Orthorhombic Lu2Sc2InGa2N7 from first principles

Lu2Sc2InGa2N7 was derived from Y2Sc2In3N7 (Imm2; itself made from ScN by substitution) by replacing 66.7% of the In by Ga in an ordered pattern, then replacing Y by Lu.

We optimised the atoms and lattice with plane-wave r2SCAN in our DFT code, keeping the symmetry. We then ran the hybrid HSE06 (our DFT code) on the result. For comparison we relaxed it with PBEsol (our DFT code).

Computing times, on virtual CPUs of a shared Intel Xeon (Granite Rapids) server
Method | k-points | One run
r2SCAN (our DFT code) | 8×8×8 | 2.5 min on 6 CPUs
r2SCAN (VASP) | 8×8×8 | not given
PBEsol (our DFT code) | 8×8×8 | 4.8 min on 2 CPUs
LAK (VASP) | 8×8×8 | not given
HSE06 (our DFT code) | 4×4×4 | 3 min on 4 CPUs
One run is the wall time to compute the 14-atom cell from scratch, at fixed geometry with those k-points, plus any analysis of its bands, orbitals and charges, which differs between methods.

Property | Method and value
Band gap (eV) | r2SCAN gives 1.43, HSE06 gives 2.18, PBEsol gives 0.94
Formation energy (eV/atom) | r2SCAN gives −1.187, PBEsol gives −1.092
Volume per atom (Å³) | r2SCAN gives 11.63, PBEsol gives 11.48
Harmonic-mean electron mass (m_e) | PBEsol gives 0.327
Harmonic-mean hole mass (m_e) | r2SCAN gives 0.45, PBEsol gives 0.43

In r2SCAN the gap is indirect; the valence edge is mainly N p; the conduction edge is mainly Sc d and Lu d.

At 0 K, the machine-learned potential PET-OMAD-S finds it unstable, with imaginary vibration at the zone centre (down to 75i cm⁻¹).

The crystal is orthorhombic (Imm2). Its primitive cell in extended XYZ format, in Å:
14
Lattice="0 -3.1858 0 0 0 4.6155 -11.0692 1.5929 -2.3077" pbc="T T T"
N -7.997 -1.593 0
N -4.656 -1.593 0
N -1.747 -1.593 0
N -9.45 0 2.308
N -6.314 0 2.308
N -3.19 0 2.308
N -10.929 -1.593 0
Sc -7.942 -1.593 2.308
Sc -4.678 -1.593 2.308
Lu -0.007 0 0
Lu -6.321 0 0
In -1.608 -1.593 2.308
Ga -9.44 0 0
Ga -3.206 0 0